Relaxed structures: WMoS2Te2

Biaxial strain was applied to a sheet of WMoS2Te2 in its plane. Positive strain is tensile. Only the atoms relaxed in the strained cells.

A sheet of WMoS2Te2, relaxed in PBE (GPAW):
6
Lattice="3.3153 0 0 0 5.9823 0 0 0 16.8053" pbc="T T F"
Te 1.658 0.23 6.484
S 0 3.189 7.485
W 0 0.894 8.521
Mo 1.658 4.599 8.709
Te 1.658 2.297 10.326
S 0 5.28 10.304

A sheet of WMoS2Te2, +1% biaxial strain in its plane, relaxed in PBE (GPAW):
6
Lattice="3.3483 0 0 0 6.0427 0 0 0 16.8053" pbc="T T F"
Te 1.674 0.235 6.495
S 0 3.221 7.504
W 0 0.898 8.519
Mo 1.674 4.647 8.709
Te 1.674 2.32 10.307
S 0 5.335 10.294

A sheet of WMoS2Te2, +2% biaxial strain in its plane, relaxed in PBE (GPAW):
6
Lattice="3.3815 0 0 0 6.1025 0 0 0 16.8053" pbc="T T F"
Te 1.691 0.241 6.506
S 0 3.253 7.522
W 0 0.903 8.518
Mo 1.691 4.694 8.71
Te 1.691 2.342 10.29
S 0 5.388 10.283

A sheet of WMoS2Te2, +4% biaxial strain in its plane, relaxed in PBE (GPAW):
6
Lattice="3.4478 0 0 0 6.2222 0 0 0 16.8053" pbc="T T F"
Te 1.724 0.251 6.53
S 0 3.32 7.557
W 0 0.914 8.518
Mo 1.724 4.784 8.708
Te 1.724 2.384 10.257
S 0 5.497 10.258
